Relaxed structures: NiAs2

Films of NiAs2 were cut with (001), (010) or (100) faces. Each has the bulk's composition, and bare surfaces. The in-plane lattice was held at the bulk's, and all atoms relaxed.

The (001) surface of NiAs2 (Pnnm), 8.8 Å film, relaxed in PBEsol (Quantum ESPRESSO):
15
Lattice="4.7335 0 0 0 5.7597 0 0 0 20.0536" pbc="T T F"
As 0.902 2.069 6.563
As 3.832 3.691 6.563
Ni 0 0 6.737
As 3.335 0.8 8.298
Ni 2.367 2.88 8.265
As 1.398 4.96 8.298
Ni 0 0 10.027
As 0.972 2.141 10.027
As 3.761 3.618 10.027
As 3.335 0.8 11.755
Ni 2.367 2.88 11.789
As 1.398 4.96 11.755
Ni 0 0 13.317
As 0.902 2.069 13.49
As 3.832 3.691 13.49

The (100) surface of NiAs2 (Pnnm), 11.8 Å film, relaxed in PBEsol (Quantum ESPRESSO):
15
Lattice="5.7597 0 0 0 3.5344 0 0 0 24.4075" pbc="T T F"
As 1.954 0 6.58
Ni 5.742 0 7.693
As 3.553 0 8.415
As 0.77 1.767 8.833
Ni 2.848 1.767 9.883
As 4.973 1.767 10.829
As 2.127 0 11.24
Ni 0 0 12.204
As 3.633 0 13.167
As 0.787 1.767 13.578
Ni 2.911 1.767 14.525
As 4.99 1.767 15.574
As 2.206 0 15.993
Ni 0.018 0 16.715
As 3.806 0 17.827
